Relaxed structures: BaBi2Nb2O9

In BaBi2Nb2O9, every Bi atom was replaced by As, Sb or La. Each began in the structure of BaBi2Nb2O9, and the atoms and the lattice relaxed within its symmetry.

BaBi2Nb2O9 (I4/mmm), unstable to distortion according to a learned potential, relaxed in rev-vdW-DF2 (VASP):
{"group": "I4/mmm", "cell": {"a": 3.951, "c": 24.643}, "sites": [["Ba", "2a", 0, 0, 0], ["Bi", "4e", 0, 0, 0.2004], ["Nb", "4e", 0, 0, 0.4109], ["O", "2b", 0, 0, 0.5], ["O", "4d", 0, 0.5, 0.25], ["O", "4e", 0, 0, 0.335], ["O", "8g", 0, 0.5, 0.0818]]}

BaAs2Nb2O9 (I4/mmm), unstable to distortion according to a learned potential, relaxed in rev-vdW-DF2 (VASP):
{"group": "I4/mmm", "cell": {"a": 4.063, "c": 21.461}, "sites": [["As", "4e", 0, 0, 0.2267], ["Ba", "2a", 0, 0, 0], ["Nb", "4e", 0, 0, 0.4024], ["O", "2b", 0, 0, 0.5], ["O", "4d", 0, 0.5, 0.25], ["O", "4e", 0, 0, 0.3151], ["O", "8g", 0, 0.5, 0.0903]]}

BaSb2Nb2O9 (I4/mmm), unstable to distortion according to a learned potential, relaxed in rev-vdW-DF2 (VASP) (doubtful: two programs disagree under rev-vdW-DF2):
{"group": "I4/mmm", "cell": {"a": 3.931, "c": 24.058}, "sites": [["Ba", "2a", 0, 0, 0], ["Nb", "4e", 0, 0, 0.4082], ["O", "2b", 0, 0, 0.5], ["O", "4d", 0, 0.5, 0.25], ["O", "4e", 0, 0, 0.3303], ["O", "8g", 0, 0.5, 0.0838], ["Sb", "4e", 0, 0, 0.2037]]}

BaLa2Nb2O9 (I4/mmm), relaxed in rev-vdW-DF2 (VASP):
{"group": "I4/mmm", "cell": {"a": 3.994, "c": 24.836}, "sites": [["Ba", "2a", 0, 0, 0], ["La", "4e", 0, 0, 0.1999], ["Nb", "4e", 0, 0, 0.4123], ["O", "2b", 0, 0, 0.5], ["O", "4d", 0, 0.5, 0.25], ["O", "4e", 0, 0, 0.338], ["O", "8g", 0, 0.5, 0.0814]]}
